DyGdNi2 (Pm)

The starting structure is Materials Project mp-1224783.

Method
VASP relaxed the atoms and the lattice in PBE+U, with PBE PAW potentials (Ni_pv, Gd, Dy_3), a 520 eV cutoff, Gaussian smearing of 0.1 eV, U = 6 eV on Gd f and 5×6×3 k-points along the computed cell's own vectors. The spins are collinear and spin–orbit coupling is left out, so no moment has an orbital part. An atom's moment is the part within a sphere round it, so the atoms' moments needn't add up to the cell's.

Computing times, on virtual CPUs of a shared Intel Xeon server
Method | k-points | Work | Runs | Total CPU time
PBE+U (VASP) | 5×6×3 | 1 cell of 12 atoms, relaxed | 6 | 57 h
A total includes any relaxation, mostly from another method's geometry, and further runs for band edges, spin states, other properties or references, whose cells and meshes can differ.

The 4f electrons of Dy are frozen in the core, as in Dy³⁺, so no computed moment includes theirs. By Hund's rules the free ion has 10 μB, from spin and orbit together, and a crystal's field can lower that. The PBE+U formation energy is against the pure elements, each relaxed by the same method, and has no fitted corrections. In a test on known compounds, such values lay typically 0.05 eV per atom from measured enthalpies, and over 0.18 in one case of ten. It doesn't show whether the crystal is stable against other compounds.

Results
Net spin moment of the 12-atom cell, without the 4f electrons of Dy: PBE+U gives 21.84 μB
Formation energy: PBE+U gives −0.417 eV/atom
Volume: PBE+U gives 20.23 Å³ per atom

In PBE+U the state given has parallel spins, and no gap or one of under 0.1 eV. Its spins started with sizes of 1.5 μB on Ni and 7 μB on Gd. The crystal was first relaxed from a start with the spin of Gd opposed to those of the 3d metals, and one other pattern of signs was then tried at that geometry. That ended with much the same moments as the first. An order that wasn't tried may lie lower. The relaxation kept the symmetry of the atoms and their starting spins. Any distortions of under 0.02 Å were then averaged out.

Structure
The crystal is monoclinic (Pm). Its 12-atom cell in POSCAR format:
DyGdNi2
1.0
5.462 0 -0.0103
0 4.1785 0
-1.3248 0 10.6399
Ni Gd Dy
6 3 3
Direct
0.3796 0.5 0.0212
0.6235 0 0.9728
0.2071 0.5 0.3551
0.7878 0 0.6477
0.0522 0.5 0.6961
0.9488 0 0.3057
0.4187 0 0.2109
0.7415 0.5 0.4547
0.2567 0 0.5481
0.8951 0.5 0.1173
0.1057 0 0.8811
0.5834 0.5 0.7892

Spin moments in μB, without the 4f electrons of Dy, in the same order of atoms:
PBE+U: −0.02 0.00 −0.13 −0.08 −0.04 −0.10 6.96 6.97 6.96 0.02 0.01 0.03